NaAg4Cl5 (I4/mmm)

The starting structure is a calculated one from the Alexandria database (agm003653061).

Structure relaxed by r2SCAN in the program VASP. Also run on that structure: the hybrid HSE06 (VASP). Relaxed separately: PBEsol (VASP) and the machine-learned potential PET-MAD-S 1.6+D3(BJ).

Computing times, on virtual CPUs of a shared Intel Xeon server
Method | k-points | One run
r2SCAN (VASP) | 6×6×6 | 4.7 min on 1 CPU
PBEsol (VASP) | 6×6×6 | 2 min on 1 CPU
mTASK (VASP) | 6×6×6 | 3.4 min on 1 CPU
HSE06 (VASP) | 4×4×4 | 9 min on 16 CPUs
PET-MAD-S 1.6+D3(BJ) | n/a | under 1 s on 1 CPU
One run is the wall time to compute the 10-atom cell from scratch, at fixed geometry with those k-points, plus any analysis of its bands, orbitals and charges, which differs between methods.

data_NaAg4Cl5
_symmetry_space_group_name_H-M 'I4/mmm'
_symmetry_Int_Tables_number 139
_cell_length_a 3.925
_cell_length_b 3.925
_cell_length_c 27.726
_cell_angle_alpha 90
_cell_angle_beta 90
_cell_angle_gamma 90
loop_
_atom_site_label
_atom_site_fract_x
_atom_site_fract_y
_atom_site_fract_z
Na1 0 0 0
Cl1 0 0 0.5
Cl2 0 0 0.1006
Cl3 0 0 0.3001
Ag1 0 0 0.2005
Ag2 0 0 0.3999

Na has 6 Cl at 2.78 to 2.79 Å; Ag has 6 Cl at 2.76 to 2.78 Å.

At 0 K, PBEsol finds a vibration that is very soft or unstable.

Band gap (eV): r2SCAN gives 1.67, HSE06 gives 2.66, PBEsol gives 0.95
Formation energy (eV/atom): r2SCAN gives −0.915, PBEsol gives −0.700, PET-MAD-S 1.6+D3(BJ) gives −0.963
Volume per atom (Å³): r2SCAN gives 21.35, PBEsol gives 20.42, PET-MAD-S 1.6+D3(BJ) gives 21.07
Bulk modulus (GPa): PBEsol gives 49, PET-MAD-S 1.6+D3(BJ) gives 45
Harmonic-mean electron mass (m_e): r2SCAN gives 0.311, PBEsol gives 0.276
Harmonic-mean hole mass (m_e): r2SCAN gives 0.82, PBEsol gives 0.74
Long-wavelength refractive index: PBEsol gives 2.19
Shear modulus (GPa): PBEsol gives 9, PET-MAD-S 1.6+D3(BJ) gives 7

In r2SCAN the gap is indirect; the valence edge is mainly Ag d and Cl p; the conduction edge is mainly Ag s and Cl s.